Trigonal IrCu5 from first principles

This crystal was derived from CoCu5 (R-3m; itself made from NiSi2 by substitution) by replacing Co by Ir.

Method
VASP relaxed the cell in PBEsol, with PBE PAW potentials (Cu, Ir), a 500 eV cutoff, Gaussian smearing of 0.1 eV. A copy was also relaxed with the machine-learned potential PET-OMat-S.

Computing times, on virtual CPUs of a shared server
Method | k-points | One run
PBEsol (VASP) | 12×12×12 | 79 s on 4 CPUs
PET-OMat-S | n/a | under 1 s on 1 CPU
One run is the wall time to compute the 6-atom cell from scratch, at fixed geometry with those k-points, plus any analysis of its bands, orbitals and charges, which differs between methods.

The cell's proportions changed by 41% as it relaxed. A machine-learned potential finds that this structure, once disturbed, distorts and gains at least 315 meV per atom. The density of states is a broadened average over interpolated bands, and can be 20% or more from the value at the Fermi level itself.

Properties
Property | Method and value
Formation energy (eV/atom) | PBEsol gives 0.429, PET-OMat-S gives 0.388
Volume per atom (Å³) | PBEsol gives 12.86, PET-OMat-S gives 13.37
Density of states at E_F (states/eV per atom) | PBEsol gives 0.62

It has no band gap in PBEsol, and the states at the Fermi level are mainly Ir d and Cu d.

Stability
At 0 K, PET-OMat-S finds it unstable against strain. In PBEsol it is unstable against its elements.

Structure
The crystal is trigonal, R-3m (No. 166, hexagonal axes), with a = 4.291 Å, c = 14.512 Å. Its sites are Ir 3b (0, 0, 1/2); Cu 6c (0, 0, 0.3254), 6c (0, 0, 0.1614), 3a (0, 0, 0).